Relaxed structures: WGeSi

The outermost plane of Ge on both faces of a (110) film of WGeSi was replaced by Sn, Ta or Pt. The film has 12 atoms in its cell. They relaxed, at the in-plane lattice that an earlier step gave it.

A (110) film of WGeSi, about 9 Å thick, relaxed in PBE (GPAW):
12
Lattice="4.6607 0.0005 0 -2.3167 4.0279 0 0 0 19.9724" pbc="T T F"
Ge 1.102 0.634 6.292
Si 1.236 3.391 6.489
W 3.475 1.999 6.65
Si 2.355 1.355 8.8
Ge 0.023 2.694 8.805
W 2.342 4.027 8.855
W 3.501 2.013 11.117
Ge 1.182 0.68 11.168
Si 1.197 3.369 11.172
W 2.317 4.013 13.323
Si 2.394 1.377 13.483
Ge -0.056 2.648 13.68

A (110) film of WGeSi, about 9 Å thick, with Sn for the outermost Ge, relaxed in PBE (GPAW):
12
Lattice="4.6607 0.0005 0 -2.3167 4.0279 0 0 0 20.3921" pbc="T T F"
Sn 1.158 0.666 5.799
W 3.488 2.006 6.826
Si 1.223 3.384 6.819
Si 2.326 1.338 8.981
Ge 0.005 2.683 8.998
W 2.334 4.023 9.118
W 3.493 2.009 11.274
Ge 1.163 0.669 11.394
Si 1.168 3.352 11.411
Si 2.381 1.37 13.573
W 2.329 4.02 13.566
Sn 0 2.68 14.593

A (110) film of WGeSi, about 9 Å thick, with Ta for the outermost Ge, relaxed in PBE (GPAW):
12
Lattice="4.6607 0.0005 0 -2.3167 4.0279 0 0 0 20.3921" pbc="T T F"
Ta 1.152 0.663 6.425
Si 1.2 3.37 6.415
W 3.478 2 6.876
Si 2.315 1.331 8.949
W 0.013 0.007 9.003
Ge 0.033 2.699 9.073
Ge 1.191 0.685 11.319
W -1.145 2.021 11.389
Si 1.156 3.345 11.443
W 2.32 4.014 13.516
Si 2.358 1.356 13.977
Ta -0.006 2.677 13.967

A (110) film of WGeSi, about 9 Å thick, with Pt for the outermost Ge, relaxed in PBE (GPAW):
12
Lattice="4.6607 0.0005 0 -2.3167 4.0279 0 0 0 20.3921" pbc="T T F"
Pt 1.171 0.674 6.467
Si 1.187 3.363 6.654
W 3.477 2 6.857
Si 2.338 1.345 9.017
Ge 0.026 2.695 9.023
W 2.334 4.023 9.055
W 3.492 2.009 11.337
Ge 1.185 0.681 11.369
Si 1.179 3.359 11.375
W 2.319 4.014 13.535
Si 2.346 1.349 13.738
Pt 0.013 2.688 13.925
